Relaxed structures: Zr2In

In Zr2In, a fraction x of the In atoms was replaced by Al. Every composition used one cell of 12 atoms with 4 of these sites, and the atoms and the lattice relaxed.

Zr2In (Cmcm), relaxed in r2SCAN (our DFT code):
{"group": "Cmcm", "cell": {"a": 5.06, "b": 8.767, "c": 6.052}, "sites": [["In", "4c", 0, 0.3332, 0.75], ["Zr", "4a", 0, 0, 0], ["Zr", "4c", 0, 0.3337, 0.25]]}

Zr2In (Cmcm), relaxed in PBEsol (our DFT code):
{"group": "Cmcm", "cell": {"a": 5.009, "b": 8.682, "c": 5.965}, "sites": [["In", "4c", 0, 0.3331, 0.75], ["Zr", "4a", 0, 0, 0], ["Zr", "4c", 0, 0.3338, 0.25]]}

Zr2In (Cmcm), relaxed in N12 (VASP):
{"group": "Cmcm", "cell": {"a": 5.016, "b": 8.687, "c": 6.023}, "sites": [["In", "4c", 0, 0.3332, 0.75], ["Zr", "4a", 0, 0, 0], ["Zr", "4c", 0, 0.3336, 0.25]]}

Zr2In (Cmcm), relaxed in HSE06 (our DFT code):
{"group": "Cmcm", "cell": {"a": 5.046, "b": 8.739, "c": 6.06}, "sites": [["In", "4c", 0, 0.3332, 0.75], ["Zr", "4a", 0, 0, 0], ["Zr", "4c", 0, 0.3336, 0.25]]}

Zr8AlIn3 (Imm2), relaxed in PBEsol (our DFT code):
{"group": "Imm2", "cell": {"a": 4.974, "b": 11.875, "c": 8.618}, "sites": [["Al", "2b", 0, 0.5, 0.669], ["In", "2a", 0, 0, 0.6657], ["In", "4d", 0, 0.2508, 0.333], ["Zr", "2a", 0, 0, 0.3277], ["Zr", "2b", 0, 0.5, 0.3406], ["Zr", "4d", 0, 0.1235, 0.003], ["Zr", "4d", 0, 0.255, 0.6662], ["Zr", "4d", 0, 0.3773, 0.9964]]}

Zr8AlIn3 (Imm2), relaxed in N12 (VASP):
{"group": "Imm2", "cell": {"a": 4.981, "b": 11.999, "c": 8.627}, "sites": [["Al", "2a", 0, 0, 0.3315], ["In", "2b", 0, 0.5, 0.3342], ["In", "4d", 0, 0.2496, 0.6669], ["Zr", "2a", 0, 0, 0.6602], ["Zr", "2b", 0, 0.5, 0.6717], ["Zr", "4d", 0, 0.123, 0.0026], ["Zr", "4d", 0, 0.2457, 0.3337], ["Zr", "4d", 0, 0.3762, 0.998]]}

Zr4AlIn (Amm2), relaxed in r2SCAN (our DFT code):
{"group": "Amm2", "cell": {"a": 5.998, "b": 4.983, "c": 8.63}, "sites": [["Al", "2b", 0.5, 0, 0.3333], ["In", "2a", 0, 0, 0.6668], ["Zr", "2a", 0, 0, 0.3336], ["Zr", "2b", 0.5, 0, 0.6664], ["Zr", "4c", 0.2589, 0, 0]]}

Zr4AlIn (Amm2), relaxed in PBEsol (our DFT code):
{"group": "Amm2", "cell": {"a": 5.913, "b": 4.937, "c": 8.555}, "sites": [["Al", "2a", 0, 0, 0.6667], ["In", "2b", 0.5, 0, 0.3332], ["Zr", "2a", 0, 0, 0.3337], ["Zr", "2b", 0.5, 0, 0.6663], ["Zr", "4c", 0.2422, 0, 0]]}

Zr4AlIn (Amm2), relaxed in N12 (VASP):
{"group": "Amm2", "cell": {"a": 5.987, "b": 4.943, "c": 8.565}, "sites": [["Al", "2a", 0, 0, 0.6667], ["In", "2b", 0.5, 0, 0.3332], ["Zr", "2a", 0, 0, 0.3336], ["Zr", "2b", 0.5, 0, 0.6664], ["Zr", "4c", 0.2426, 0, 0.0001]]}

Zr4AlIn (Amm2), relaxed in HSE06 (our DFT code):
{"group": "Amm2", "cell": {"a": 6.009, "b": 4.969, "c": 8.599}, "sites": [["Al", "2b", 0.5, 0, 0.3333], ["In", "2a", 0, 0, 0.6667], ["Zr", "2a", 0, 0, 0.3334], ["Zr", "2b", 0.5, 0, 0.6665], ["Zr", "4c", 0.2611, 0, 0]]}

Zr8Al3In (Imm2), relaxed in PBEsol (our DFT code):
{"group": "Imm2", "cell": {"a": 4.898, "b": 11.761, "c": 8.488}, "sites": [["Al", "2a", 0, 0, 0.3313], ["Al", "4d", 0, 0.2492, 0.6668], ["In", "2b", 0, 0.5, 0.3341], ["Zr", "2a", 0, 0, 0.6592], ["Zr", "2b", 0, 0.5, 0.6727], ["Zr", "4d", 0, 0.1266, 0.0046], ["Zr", "4d", 0, 0.2465, 0.3337], ["Zr", "4d", 0, 0.3725, 0.9963]]}

Zr8Al3In (Imm2), relaxed in N12 (VASP):
{"group": "Imm2", "cell": {"a": 4.905, "b": 11.911, "c": 8.503}, "sites": [["Al", "2b", 0, 0.5, 0.6681], ["Al", "4d", 0, 0.2504, 0.3335], ["In", "2a", 0, 0, 0.6659], ["Zr", "2a", 0, 0, 0.3278], ["Zr", "2b", 0, 0.5, 0.3402], ["Zr", "4d", 0, 0.1276, 0.0027], ["Zr", "4d", 0, 0.2536, 0.6665], ["Zr", "4d", 0, 0.3735, 0.9963]]}

Zr2Al (Cmcm), relaxed in r2SCAN (our DFT code):
{"group": "Cmcm", "cell": {"a": 4.898, "b": 8.488, "c": 5.936}, "sites": [["Al", "4c", 0, 0.3333, 0.75], ["Zr", "4a", 0, 0, 0], ["Zr", "4c", 0, 0.3336, 0.25]]}

Zr2Al (Cmcm), relaxed in PBEsol (our DFT code):
{"group": "Cmcm", "cell": {"a": 4.857, "b": 8.42, "c": 5.854}, "sites": [["Al", "4c", 0, 0.3332, 0.75], ["Zr", "4a", 0, 0, 0], ["Zr", "4c", 0, 0.3336, 0.25]]}

Zr2Al (Cmcm), relaxed in N12 (VASP):
{"group": "Cmcm", "cell": {"a": 4.865, "b": 8.435, "c": 5.937}, "sites": [["Al", "4c", 0, 0.3333, 0.75], ["Zr", "4a", 0, 0, 0], ["Zr", "4c", 0, 0.3336, 0.25]]}

Zr2Al (Cmcm), relaxed in HSE06 (our DFT code):
{"group": "Cmcm", "cell": {"a": 4.883, "b": 8.455, "c": 5.951}, "sites": [["Al", "4c", 0, 0.3334, 0.75], ["Zr", "4a", 0, 0, 0], ["Zr", "4c", 0, 0.3335, 0.25]]}
